Relaxed structures: MgCdSe2

In MgCdSe2, every Cd atom was replaced by Zn or Hg. Each began in the structure of MgCdSe2, and the atoms and the lattice relaxed within its symmetry.

MgCdSe2 (P-4m2), relaxed in PBEsol (VASP):
{"group": "P-4m2", "cell": {"a": 4.266, "c": 5.969}, "sites": [["Cd", "1c", 0.5, 0.5, 0.5], ["Mg", "1a", 0, 0, 0], ["Se", "2g", 0, 0.5, 0.2404]]}

MgZnSe2 (P-4m2), relaxed in PBEsol (VASP):
{"group": "P-4m2", "cell": {"a": 4.081, "c": 5.823}, "sites": [["Mg", "1a", 0, 0, 0], ["Se", "2g", 0, 0.5, 0.2642], ["Zn", "1c", 0.5, 0.5, 0.5]]}

MgHgSe2 (P-4m2), relaxed in LDA (SIESTA):
{"group": "P-4m2", "cell": {"a": 4.325, "c": 5.751}, "sites": [["Hg", "1c", 0.5, 0.5, 0.5], ["Mg", "1a", 0, 0, 0], ["Se", "2g", 0, 0.5, 0.2371]]}

MgHgSe2 (P-4m2), held on the lattice of MgCdSe2, relaxed in PBEsol (VASP):
{"group": "P-4m2", "cell": {"a": 4.266, "c": 5.969}, "sites": [["Hg", "1c", 0.5, 0.5, 0.5], ["Mg", "1a", 0, 0, 0], ["Se", "2g", 0, 0.5, 0.2372]]}
